Relaxed structures: Li2PtF6

Biaxial strain was applied to Li2PtF6 in the (001) plane. Positive strain is tensile. The atoms and the rest of the lattice relaxed, so that the only stress is the imposed one.

Li2PtF6 (P42/mnm), relaxed in PBE (SIESTA):
{"group": "P4_2/mnm", "cell": {"a": 4.722, "c": 9.371}, "sites": [["F", "4g", 0.2049, 0.2049, 0.5], ["F", "8j", 0.1918, 0.1918, 0.16], ["Li", "4e", 0, 0, 0.3361], ["Pt", "2a", 0, 0, 0]]}

Li2PtF6 (P42/mnm), +1% biaxial strain in the (001) plane, relaxed in PBEsol (VASP):
{"group": "P4_2/mnm", "cell": {"a": 4.682, "c": 9.113}, "sites": [["F", "4g", 0.2052, 0.2052, 0.5], ["F", "8j", 0.1926, 0.1926, 0.1621], ["Li", "4e", 0, 0, 0.3368], ["Pt", "2a", 0, 0, 0]]}

Li2PtF6 (P42/mnm), +1% biaxial strain in the (001) plane, relaxed in PBE (SIESTA):
{"group": "P4_2/mnm", "cell": {"a": 4.771, "c": 9.322}, "sites": [["F", "4g", 0.2074, 0.2074, 0.5], ["F", "8j", 0.1911, 0.1911, 0.1601], ["Li", "4e", 0, 0, 0.3363], ["Pt", "2a", 0, 0, 0]]}

Li2PtF6 (P42/mnm), +2% biaxial strain in the (001) plane, relaxed in PBEsol (VASP):
{"group": "P4_2/mnm", "cell": {"a": 4.729, "c": 9.064}, "sites": [["F", "4g", 0.2075, 0.2075, 0.5], ["F", "8j", 0.192, 0.192, 0.1622], ["Li", "4e", 0, 0, 0.3372], ["Pt", "2a", 0, 0, 0]]}

Li2PtF6 (P42/mnm), +2% biaxial strain in the (001) plane, relaxed in PBE (SIESTA):
{"group": "P4_2/mnm", "cell": {"a": 4.818, "c": 9.276}, "sites": [["F", "4g", 0.2098, 0.2098, 0.5], ["F", "8j", 0.1902, 0.1902, 0.1603], ["Li", "4e", 0, 0, 0.3364], ["Pt", "2a", 0, 0, 0]]}

Li2PtF6 (P42/mnm), +3% biaxial strain in the (001) plane, relaxed in PBEsol (VASP):
{"group": "P4_2/mnm", "cell": {"a": 4.775, "c": 9.017}, "sites": [["F", "4g", 0.2099, 0.2099, 0.5], ["F", "8j", 0.1912, 0.1912, 0.1624], ["Li", "4e", 0, 0, 0.3373], ["Pt", "2a", 0, 0, 0]]}

Li2PtF6 (P42/mnm), +3% biaxial strain in the (001) plane, relaxed in PBE (SIESTA):
{"group": "P4_2/mnm", "cell": {"a": 4.865, "c": 9.231}, "sites": [["F", "4g", 0.2121, 0.2121, 0.5], ["F", "8j", 0.1896, 0.1896, 0.1605], ["Li", "4e", 0, 0, 0.3365], ["Pt", "2a", 0, 0, 0]]}

Li2PtF6 (P42/mnm), +3% biaxial strain in the (001) plane, other dimensions held, relaxed in PBEsol (VASP):
{"group": "P4_2/mnm", "cell": {"a": 4.775, "c": 9.166}, "sites": [["F", "4g", 0.2097, 0.2097, 0.5], ["F", "8j", 0.1902, 0.1902, 0.1608], ["Li", "4e", 0, 0, 0.3369], ["Pt", "2a", 0, 0, 0]]}

Li2PtF6 (P42/mnm), +3% biaxial strain in the (001) plane, other dimensions held, relaxed in PBE (SIESTA):
{"group": "P4_2/mnm", "cell": {"a": 4.865, "c": 9.375}, "sites": [["F", "4g", 0.2119, 0.2119, 0.5], ["F", "8j", 0.1887, 0.1887, 0.1588], ["Li", "4e", 0, 0, 0.3362], ["Pt", "2a", 0, 0, 0]]}
